Computed properties of SrNiOS (Pmmm)

This crystal was built from CaCuOS (Pmmm; itself made from CaCuO2 by substitution) by replacing Ca by Pb, then replacing Pb by Sr, then replacing Cu by Ni.

Method
Structure relaxed by PBE in the program VASP. Also run on that structure: r2SCAN (VASP).

Computing times, on virtual CPUs of a shared server
Method | k-points | One run
PBE (VASP) | 9×8×8 | 3.2 min on 2 CPUs
r2SCAN (VASP) | 9×8×8 | 5.4 min on 8 CPUs
One run is the wall time to compute the 4-atom cell from scratch, at fixed geometry with those k-points, plus any analysis of its bands, orbitals and charges, which differs between methods.

A machine-learned potential finds that this structure, once disturbed, distorts and gains at least 172 meV per atom. The density of states is a broadened average over interpolated bands, and can be 20% or more from the value at the Fermi level itself. The formation energy's elemental references include the S8 molecule. The Fermi velocity is from interpolated bands, which at times puts it 10 to 20% too low. Bulk SrNiOS was computed with parallel spins. At its relaxed geometry under PBE, the lower of two antiparallel starts ends within 15 meV per magnetic atom, so the true order is left open.

Structure
The crystal is orthorhombic (Pmmm). Its primitive cell in fractional coordinates:
a, b, c = 4.118, 3.928, 4.509 Å; α, β, γ = 90°, 90°, 90°
O 0 0.5 0
S 0 0 0.5
Sr 0.5 0.5 0.5
Ni 0 0 0

Properties
Formation energy (eV/atom): PBE gives −1.181
Spin moment per atom (μB): PBE gives 0.15, r2SCAN gives 0.31
Volume per atom (Å³): PBE gives 18.24
Density of states at E_F (states/eV per atom): PBE gives 0.75, r2SCAN gives 0.29
Mean Fermi velocity (10⁵ m/s): PBE gives 2.8, r2SCAN gives 4.2

It has no band gap in PBE, and the states at the Fermi level are mainly Ni d and O p. With 12×11×10 k-points in place of 9×8×8, PBE gives a spin moment per atom of 0.23 μB. The machine-learned potential MACE-MPA-0 has no result, as it relaxes the crystal to another structure.